Relaxed structures: In3GaN2As2

Films of In3GaN2As2 with (010) faces were cut to different thicknesses. Each has the bulk's composition, and bare surfaces. Indices refer to the conventional cell of the ordered crystal (Cm). The in-plane lattice was held at the bulk's, and all atoms relaxed.

The (010) surface of In3GaN2As2 (Cm), 3.8 Å film, relaxed in r2SCAN:
16
Lattice="6.7429 -0.0052 0 -1.957 12.2263 0 0 0 14.916" pbc="T T F"
As 3.432 9.424 5.576
As 5.732 5.702 5.667
In 3.587 6.953 6.395
In 1.463 10.252 7.023
Ga 0.425 7.043 7.09
In 5.996 3.734 7.337
N 3 0.03 7.445
N 1.054 2.687 7.352
N 2.021 6.143 7.471
N 0.076 8.8 7.564
In 5.018 9.847 7.579
Ga 1.403 0.93 7.826
In 2.442 4.139 7.893
In 4.566 0.84 8.521
As 4.753 11.815 9.249
As 4.411 3.311 9.34

The (010) surface of In3GaN2As2 (Cm), 3.8 Å film, relaxed in PBEsol:
16
Lattice="6.7367 0.0026 0 -1.9412 12.1932 0 0 0 14.916" pbc="T T F"
As 3.427 9.397 5.571
As 5.735 5.689 5.674
In 3.603 6.943 6.425
In 1.474 10.223 7.038
Ga 0.434 7.025 7.094
N 1.053 2.685 7.336
N 3.005 0.038 7.426
In 5.989 3.737 7.358
N 2.035 6.135 7.49
N 0.083 8.782 7.58
In 5.018 9.834 7.558
Ga 1.405 0.929 7.822
In 2.445 4.126 7.878
In 4.573 0.846 8.491
As 4.764 11.786 9.242
As 4.397 3.3 9.345

The (010) surface of In3GaN2As2 (Cm), 5.7 Å film, relaxed in r2SCAN:
24
Lattice="6.7429 -0.0052 0 -1.957 12.2263 0 0 0 16.8319" pbc="T T F"
As 3.419 9.2 5.987
As -0.717 6.359 6.157
N 1.355 2.872 6.642
In -0.466 3.848 6.566
N 0.988 12.164 6.676
Ga 1.468 1.03 6.837
In 3.487 6.769 6.797
In 1.118 10.081 6.798
In 4.129 0.519 8.416
As 4.594 3.051 8.416
In 2.179 3.873 8.416
N 2.156 6.098 8.416
Ga 0.312 6.97 8.416
N 0.105 8.963 8.416
In 4.7 9.56 8.416
As 4.684 12.152 8.416
Ga 1.468 1.03 9.995
In 3.487 6.769 10.035
In 1.118 10.081 10.034
N 1.355 2.872 10.19
N 0.988 12.164 10.156
In -0.466 3.848 10.266
As -0.717 6.359 10.674
As 3.419 9.2 10.845

The (010) surface of In3GaN2As2 (Cm), 5.7 Å film, relaxed in PBEsol:
24
Lattice="6.7367 0.0026 0 -1.9412 12.1932 0 0 0 16.8319" pbc="T T F"
As 3.436 9.186 5.992
As -0.713 6.357 6.16
N 1.365 2.878 6.632
In -0.46 3.85 6.585
N 1.004 12.131 6.661
Ga 1.466 1.034 6.845
In 3.494 6.758 6.817
In 1.132 10.05 6.813
In 4.112 0.502 8.416
As 4.593 3.031 8.416
In 2.181 3.864 8.416
N 2.155 6.079 8.416
Ga 0.311 6.943 8.416
N 0.11 8.935 8.416
In 4.702 9.525 8.416
As 4.687 12.12 8.416
Ga 1.466 1.034 9.987
In 3.494 6.758 10.015
In 1.132 10.05 10.019
N 1.365 2.878 10.2
In -0.46 3.85 10.246
N 1.004 12.131 10.171
As -0.713 6.357 10.672
As 3.436 9.186 10.84

The (010) surface of In3GaN2As2 (Cm), 7.7 Å film, relaxed in r2SCAN:
32
Lattice="6.7429 -0.0052 0 -1.957 12.2263 0 0 0 18.7479" pbc="T T F"
As 3.5 9.15 5.819
As -0.777 6.314 6.035
In -0.557 3.842 6.674
N 1.29 2.899 6.77
In 1.345 10.127 6.833
In 3.507 6.765 6.875
N 1.029 12.192 6.853
Ga 1.499 1.071 7.011
In 4.919 9.666 8.053
Ga 0.338 7.009 8.199
N 0.241 8.994 8.329
N 2.099 6.102 8.362
In 4.197 0.557 8.496
As 4.488 3.093 8.5
In 2.023 3.888 8.529
As -1.943 12.218 8.549
As -0.965 6.105 10.199
As 3.509 9.206 10.248
In 1.044 10.001 10.218
In 3.218 6.67 10.252
N 1.219 2.881 10.419
N 1.121 12.215 10.386
Ga 1.316 0.896 10.549
In 5.897 3.553 10.695
Ga 0.521 7.185 11.737
In 4.485 0.652 11.873
In 2.323 4.014 11.915
N 2.007 6.079 11.895
N 0.311 9.013 11.978
In -1.535 9.956 12.074
As 0.201 0.201 12.713
As 4.479 3.037 12.929

The (010) surface of In3GaN2As2 (Cm), 7.7 Å film, relaxed in PBEsol:
32
Lattice="6.7367 0.0026 0 -1.9412 12.1932 0 0 0 18.7479" pbc="T T F"
As 3.51 9.115 5.82
As -0.777 6.314 6.047
In -0.551 3.848 6.706
N 1.299 2.906 6.769
N 1.046 12.165 6.838
In 3.518 6.752 6.919
In 1.367 10.102 6.852
Ga 1.495 1.074 7.023
In 4.929 9.635 8.039
Ga 0.342 6.987 8.208
N 0.251 8.969 8.332
N 2.099 6.083 8.38
In 4.188 0.558 8.489
As 4.488 3.094 8.52
In 2.021 3.879 8.541
As -1.935 12.175 8.551
As -0.964 6.078 10.197
As 3.517 9.191 10.228
In 1.05 9.976 10.207
In 3.217 6.655 10.259
N 1.221 2.872 10.416
N 1.129 12.18 10.368
Ga 1.312 0.89 10.54
In 5.899 3.539 10.709
Ga 0.524 7.171 11.725
In 4.488 0.656 11.829
In 2.337 4.005 11.896
N 2.016 6.068 11.91
N 0.328 9.003 11.979
In -1.521 9.945 12.042
As 0.193 0.218 12.701
As 4.481 3.019 12.927

The (010) surface of In3GaN2As2 (Cm), 9.6 Å film, relaxed in r2SCAN:
40
Lattice="6.7429 -0.0052 0 -1.957 12.2263 0 0 0 20.6638" pbc="T T F"
As 3.445 9.124 5.884
As -0.722 6.406 6.125
In -0.416 3.903 6.546
N 1.392 2.922 6.713
N 1.055 12.188 6.834
Ga 1.548 1.085 6.911
In 1.295 10.121 6.908
In 3.534 6.768 6.962
In 4.847 9.653 8.14
As 4.557 3.063 8.252
Ga 0.35 7.033 8.327
As 6.726 0.004 8.391
N 0.188 9.016 8.434
In 4.174 0.532 8.545
In 2.132 3.879 8.508
N 2.131 6.094 8.471
Ga 1.29 0.899 10.332
N 1.315 2.898 10.332
In 6.004 3.625 10.332
As -0.857 6.23 10.332
In 3.199 6.662 10.332
As 3.416 9.221 10.332
In 0.868 9.96 10.332
N 1.051 12.181 10.332
In 4.174 0.532 12.118
In 2.132 3.879 12.156
N 2.131 6.094 12.192
N 0.188 9.016 12.23
As 6.726 0.004 12.272
Ga 0.35 7.033 12.337
As 4.557 3.063 12.411
In 4.847 9.653 12.524
In 3.534 6.768 13.702
Ga 1.548 1.085 13.752
In 1.295 10.121 13.755
N 1.055 12.188 13.83
N 1.392 2.922 13.951
In -0.416 3.903 14.117
As -0.722 6.406 14.539
As 3.445 9.124 14.779

The (010) surface of In3GaN2As2 (Cm), 9.6 Å film, relaxed in PBEsol:
40
Lattice="6.7367 0.0026 0 -1.9412 12.1932 0 0 0 20.6638" pbc="T T F"
As 3.46 9.098 5.896
As -0.727 6.405 6.137
In -0.403 3.908 6.576
N 1.409 2.931 6.712
N 1.077 12.158 6.831
Ga 1.551 1.091 6.927
In 1.318 10.092 6.936
In 3.541 6.757 7.002
In 4.857 9.624 8.142
As 4.556 3.051 8.255
Ga 0.35 7.009 8.335
As 6.716 0.007 8.395
N 0.199 8.99 8.443
In 2.135 3.872 8.521
N 2.127 6.076 8.485
In 4.167 0.523 8.556
Ga 1.285 0.898 10.332
N 1.315 2.891 10.332
In 6 3.621 10.332
As -0.867 6.214 10.332
In 3.193 6.66 10.332
As 3.425 9.221 10.332
In 0.871 9.935 10.332
N 1.06 12.145 10.332
In 4.167 0.523 12.108
In 2.135 3.872 12.142
N 2.127 6.076 12.179
N 0.199 8.99 12.221
As 6.716 0.007 12.268
Ga 0.35 7.009 12.329
As 4.556 3.051 12.409
In 4.857 9.624 12.522
Ga 1.551 1.091 13.737
In 3.541 6.757 13.662
In 1.318 10.092 13.728
N 1.077 12.158 13.833
N 1.409 2.931 13.952
In -0.403 3.908 14.088
As -0.727 6.405 14.527
As 3.46 9.098 14.768
